Relaxed structures: Ge9Sn

Biaxial strain was applied to Ge9Sn in the (001) plane. Positive strain is tensile. The atoms and the rest of the lattice relaxed, so that the only stress is the imposed one.

Ge9Sn (I-4), relaxed in r2SCAN (VASP):
{"group": "I-4", "cell": {"a": 9.111, "c": 5.767}, "sites": [["Ge", "2c", 0, 0.5, 0.25], ["Ge", "8g", 0.1, 0.6963, 0.9989], ["Ge", "8g", 0.1051, 0.2087, 0.7661], ["Sn", "2b", 0, 0, 0.5]]}

Ge9Sn (I-4), relaxed in optPBE-vdW (VASP):
{"group": "I-4", "cell": {"a": 9.276, "c": 5.87}, "sites": [["Ge", "2c", 0, 0.5, 0.25], ["Ge", "8g", 0.1, 0.6963, 0.999], ["Ge", "8g", 0.105, 0.2085, 0.7657], ["Sn", "2b", 0, 0, 0.5]]}

Ge9Sn (I-4), -1.6% biaxial strain in the (001) plane, relaxed in r2SCAN (VASP):
{"group": "I-4", "cell": {"a": 8.965, "c": 5.832}, "sites": [["Ge", "2c", 0, 0.5, 0.25], ["Ge", "8g", 0.1003, 0.6959, 0.9989], ["Ge", "8g", 0.1052, 0.2087, 0.7665], ["Sn", "2b", 0, 0, 0.5]]}

Ge9Sn (I-4), -1.6% biaxial strain in the (001) plane, relaxed in PBEsol (GPAW):
{"group": "I-4", "cell": {"a": 8.974, "c": 5.847}, "sites": [["Ge", "2c", 0, 0.5, 0.25], ["Ge", "8g", 0.1005, 0.6958, 0.9991], ["Ge", "8g", 0.1049, 0.2084, 0.7661], ["Sn", "2b", 0, 0, 0.5]]}

Ge9Sn (I-4), -1.6% biaxial strain in the (001) plane, relaxed in optPBE-vdW (VASP):
{"group": "I-4", "cell": {"a": 9.128, "c": 5.939}, "sites": [["Ge", "2c", 0, 0.5, 0.25], ["Ge", "8g", 0.1003, 0.696, 0.9988], ["Ge", "8g", 0.105, 0.2085, 0.7661], ["Sn", "2b", 0, 0, 0.5]]}

Ge9Sn (I-4), -0.8% biaxial strain in the (001) plane, relaxed in r2SCAN (VASP):
{"group": "I-4", "cell": {"a": 9.038, "c": 5.799}, "sites": [["Ge", "2c", 0, 0.5, 0.25], ["Ge", "8g", 0.1002, 0.6961, 0.9989], ["Ge", "8g", 0.1051, 0.2087, 0.7663], ["Sn", "2b", 0, 0, 0.5]]}

Ge9Sn (I-4), -0.8% biaxial strain in the (001) plane, relaxed in PBEsol (GPAW):
{"group": "I-4", "cell": {"a": 9.047, "c": 5.81}, "sites": [["Ge", "2c", 0, 0.5, 0.25], ["Ge", "8g", 0.1003, 0.696, 0.9991], ["Ge", "8g", 0.1049, 0.2084, 0.7659], ["Sn", "2b", 0, 0, 0.5]]}

Ge9Sn (I-4), -0.8% biaxial strain in the (001) plane, relaxed in optPBE-vdW (VASP):
{"group": "I-4", "cell": {"a": 9.202, "c": 5.905}, "sites": [["Ge", "2c", 0, 0.5, 0.25], ["Ge", "8g", 0.1002, 0.6962, 0.9989], ["Ge", "8g", 0.105, 0.2085, 0.7659], ["Sn", "2b", 0, 0, 0.5]]}

Ge9Sn (I-4), +0.8% biaxial strain in the (001) plane, relaxed in r2SCAN (VASP):
{"group": "I-4", "cell": {"a": 9.184, "c": 5.734}, "sites": [["Ge", "2c", 0, 0.5, 0.25], ["Ge", "8g", 0.0999, 0.6965, 0.999], ["Ge", "8g", 0.1051, 0.2087, 0.7659], ["Sn", "2b", 0, 0, 0.5]]}

Ge9Sn (I-4), +0.8% biaxial strain in the (001) plane, relaxed in PBEsol (GPAW):
{"group": "I-4", "cell": {"a": 9.193, "c": 5.735}, "sites": [["Ge", "2c", 0, 0.5, 0.25], ["Ge", "8g", 0.1, 0.6964, 0.9992], ["Ge", "8g", 0.1049, 0.2084, 0.7655], ["Sn", "2b", 0, 0, 0.5]]}

Ge9Sn (I-4), +0.8% biaxial strain in the (001) plane, relaxed in optPBE-vdW (VASP):
{"group": "I-4", "cell": {"a": 9.35, "c": 5.836}, "sites": [["Ge", "2c", 0, 0.5, 0.25], ["Ge", "8g", 0.0999, 0.6965, 0.999], ["Ge", "8g", 0.1049, 0.2085, 0.7656], ["Sn", "2b", 0, 0, 0.5]]}

Ge9Sn (I-4), +1.6% biaxial strain in the (001) plane, relaxed in r2SCAN (VASP):
{"group": "I-4", "cell": {"a": 9.257, "c": 5.7}, "sites": [["Ge", "2c", 0, 0.5, 0.25], ["Ge", "8g", 0.0998, 0.6966, 0.999], ["Ge", "8g", 0.1051, 0.2087, 0.7656], ["Sn", "2b", 0, 0, 0.5]]}

Ge9Sn (I-4), +1.6% biaxial strain in the (001) plane, relaxed in PBEsol (GPAW):
{"group": "I-4", "cell": {"a": 9.266, "c": 5.697}, "sites": [["Ge", "2c", 0, 0.5, 0.25], ["Ge", "8g", 0.0998, 0.6966, 0.9992], ["Ge", "8g", 0.1049, 0.2084, 0.7653], ["Sn", "2b", 0, 0, 0.5]]}

Ge9Sn (I-4), +1.6% biaxial strain in the (001) plane, relaxed in optPBE-vdW (VASP):
{"group": "I-4", "cell": {"a": 9.424, "c": 5.803}, "sites": [["Ge", "2c", 0, 0.5, 0.25], ["Ge", "8g", 0.0998, 0.6966, 0.9991], ["Ge", "8g", 0.1049, 0.2086, 0.7654], ["Sn", "2b", 0, 0, 0.5]]}

Ge9Sn (I-4), +1.6% biaxial strain in the (001) plane, other dimensions held, relaxed in r2SCAN (VASP):
{"group": "I-4", "cell": {"a": 9.257, "c": 5.767}, "sites": [["Ge", "2c", 0, 0.5, 0.25], ["Ge", "8g", 0.0998, 0.6966, 0.9989], ["Ge", "8g", 0.105, 0.2086, 0.7655], ["Sn", "2b", 0, 0, 0.5]]}

Ge9Sn (I-4), +1.6% biaxial strain in the (001) plane, other dimensions held, relaxed in PBEsol (GPAW):
{"group": "I-4", "cell": {"a": 9.266, "c": 5.773}, "sites": [["Ge", "2c", 0, 0.5, 0.25], ["Ge", "8g", 0.0999, 0.6966, 0.9991], ["Ge", "8g", 0.1049, 0.2084, 0.7652], ["Sn", "2b", 0, 0, 0.5]]}

Ge9Sn (I-4), +1.6% biaxial strain in the (001) plane, other dimensions held, relaxed in optPBE-vdW (VASP):
{"group": "I-4", "cell": {"a": 9.424, "c": 5.871}, "sites": [["Ge", "2c", 0, 0.5, 0.25], ["Ge", "8g", 0.0999, 0.6966, 0.999], ["Ge", "8g", 0.1049, 0.2085, 0.7653], ["Sn", "2b", 0, 0, 0.5]]}
